Eu6Zn23Sb (Fm-3m)

The starting structure is that of Mg23La6Sb (Fm-3m), with La replaced by Eu, and Mg replaced by Zn.

Method
VASP relaxed the atoms and the lattice in PBE+U, with PBE PAW potentials (Zn, Sb, Eu), a 520 eV cutoff, Gaussian smearing of 0.1 eV, U = 6 eV on Eu f and 4×4×4 k-points along the computed cell's own vectors. The spins are collinear and spin–orbit coupling is left out, so no moment has an orbital part. An atom's moment is the part within a sphere round it, so the atoms' moments needn't add up to the cell's. In a test, a search of spin orders like the one below ended with antiparallel spins for three in four known antiferromagnets, and with parallel ones for seven in eight ferromagnets.

Computing times, on virtual CPUs of a shared server
Method | k-points | Work | Runs | Total CPU time
PBE+U (VASP) | 4×4×4 | 1 cell of 30 atoms, relaxed | 7 | 95 h
A total includes any relaxation, mostly from another method's geometry, and further runs for band edges, spin states, other properties or references, whose cells and meshes can differ.

The PBE+U formation energy is against the pure elements, each relaxed by the same method, and has no fitted corrections. In a test on known compounds, such values lay typically 0.05 eV per atom from measured enthalpies, and over 0.18 in one case of ten. It doesn't show whether the crystal is stable against other compounds.

Results
Net spin moment of the 30-atom cell: PBE+U gives 0.00 μB
Formation energy: PBE+U gives −0.222 eV/atom
Volume: PBE+U gives 20.08 Å³ per atom

In PBE+U the state given has antiparallel spins that cancel, and no gap or one of under 0.1 eV. Its spins started with sizes of 7 μB on Eu. The crystal was first relaxed from a start with parallel spins, and two other patterns of signs were then tried at that geometry. The lower lay 1 meV per atom of Eu below the first state, so it was relaxed in its turn and is the one given. The first had parallel spins, with a net moment of 43.08 μB for this cell. So small a difference leaves the true order open. The relaxation kept the symmetry of the atoms and their starting spins. Any distortions of under 0.02 Å were then averaged out.

Structure
The crystal is cubic (Fm-3m). Its 30-atom cell in JSON:
{"lattice_angstrom": [[0.0, 6.7033, 6.7033], [6.7033, 0.0, 6.7033], [6.7033, 6.7033, 0.0]], "species": ["Zn", "Zn", "Zn", "Zn", "Zn", "Zn", "Zn", "Zn", "Zn", "Zn", "Zn", "Zn", "Zn", "Zn", "Zn", "Zn", "Zn", "Zn", "Zn", "Zn", "Zn", "Zn", "Zn", "Sb", "Eu", "Eu", "Eu", "Eu", "Eu", "Eu"], "fractional": [[0.8266, 0.8266, 0.5203], [0.8266, 0.5203, 0.8266], [0.5203, 0.8266, 0.8266], [0.8266, 0.8266, 0.8266], [0.1734, 0.1734, 0.4797], [0.1734, 0.4797, 0.1734], [0.4797, 0.1734, 0.1734], [0.1734, 0.1734, 0.1734], [0.6297, 0.6297, 0.111], [0.6297, 0.111, 0.6297], [0.111, 0.6297, 0.6297], [0.6297, 0.6297, 0.6297], [0.3703, 0.3703, 0.889], [0.3703, 0.889, 0.3703], [0.889, 0.3703, 0.3703], [0.3703, 0.3703, 0.3703], [0.0, 0.0, 0.5], [0.5, 0.0, 0.5], [0.0, 0.5, 0.5], [0.5, 0.5, 0.0], [0.0, 0.5, 0.0], [0.5, 0.0, 0.0], [0.5, 0.5, 0.5], [0.0, 0.0, 0.0], [0.7704, 0.7704, 0.2296], [0.2296, 0.7704, 0.2296], [0.7704, 0.2296, 0.2296], [0.2296, 0.2296, 0.7704], [0.7704, 0.2296, 0.7704], [0.2296, 0.7704, 0.7704]]}

Spin moments in μB, in the same order of atoms:
PBE+U: 0.00 0.00 0.00 0.00 0.00 0.00 0.00 0.00 0.00 0.00 0.00 0.00 0.00 0.00 0.00 0.00 0.00 0.00 0.00 0.00 0.00 0.00 0.00 0.00 6.72 6.72 −6.72 6.72 −6.72 −6.72